Computed properties of CuGa2Te4 (P-42m)

This crystal was built from MgGa2Te4 (P-42m) by replacing Mg by Cu.

Structure relaxed by r2SCAN in the program VASP. Also run on that structure: the hybrid HSE06 (VASP). Relaxed separately: PBEsol (VASP) and the machine-learned potential PET-MAD-S 1.6.

Computing times, on virtual CPUs of a shared Intel Xeon server
Method | k-points | One run
r2SCAN (VASP) | 6×6×6 | not given
PBEsol (VASP) | 6×6×6 | not given
MS2 (GPAW) | 6×6×6 | 3.3 min on 6 CPUs
rMGGAC (VASP) | 6×6×6 | not given
HSE06 (VASP) | 6×6×6 | not given
PET-MAD-S 1.6 | n/a | under 1 s on 1 CPU
One run is the wall time to compute the 7-atom cell from scratch, at fixed geometry with those k-points, plus any analysis of its bands, orbitals and charges, which differs between methods. HSE06 (VASP) takes its exact exchange from every second k-point along each axis.

Optical values are for the mean permittivity over polarisations, from direct transitions, broadened by 0.1 eV or more, and lack excitons, local fields and phonons. They have a k-mesh of their own (10×10×10), which can leave them a few per cent off. Free electrons have Gaussian fillings of 0.2 eV here, and an assumed damping of 0.1 eV. In tests on transparent crystals, the index at 589 nm was typically 11% too high in PBEsol and 6% too high in r2SCAN. In tests on known metals, the reflectance of orange or red light was typically 5 points off, but up to 30 in coloured ones such as copper and gold. In tests on known crystals, the index and extinction at 193 nm were typically 0.1 off, and at times 0.6. HSE06 tends to make a metal's bands too wide and its moments too large, so a GGA is often nearer to measurement. The density of states is a broadened average over interpolated bands, and can be 20% or more from the value at the Fermi level itself.

The crystal is tetragonal (P-42m). Its primitive cell in POSCAR format:
CuGa2Te4
1.0
5.7525 0 0
0 5.7525 0
0 0 6.2485
Cu Ga Te
1 2 4
Direct
0 0 0
0.5 0 0.5
0 0.5 0.5
0.2612 0.2612 0.2337
0.2612 0.7388 0.7663
0.7388 0.7388 0.2337
0.7388 0.2612 0.7663

At 0 K, PBEsol finds no imaginary vibration at the zone centre.

Property | Method and value
Formation energy (eV/atom) | r2SCAN gives −0.305, PBEsol gives −0.194, PET-MAD-S 1.6 gives −0.325
Volume per atom (Å³) | r2SCAN gives 29.54, PBEsol gives 28.38, PET-MAD-S 1.6 gives 29.53
Reflectance at 589 nm (%) | r2SCAN gives 25.3, PBEsol gives 32.7
Refractive index at 589 nm | r2SCAN gives 2.95, PBEsol gives 3.41
Extinction coefficient at 193 nm | r2SCAN gives 2.08, PBEsol gives 2.26
Bulk modulus (GPa) | PET-MAD-S 1.6 gives 37
Density of states at E_F (states/eV per atom) | r2SCAN gives 0.49, HSE06 gives 0.38, PBEsol gives 0.49
Highest phonon at Γ (cm⁻¹) | PBEsol gives 227, PET-MAD-S 1.6 gives 223

It has no band gap in r2SCAN, and the states at the Fermi level are mainly Te p and Cu d. It has none in HSE06 either.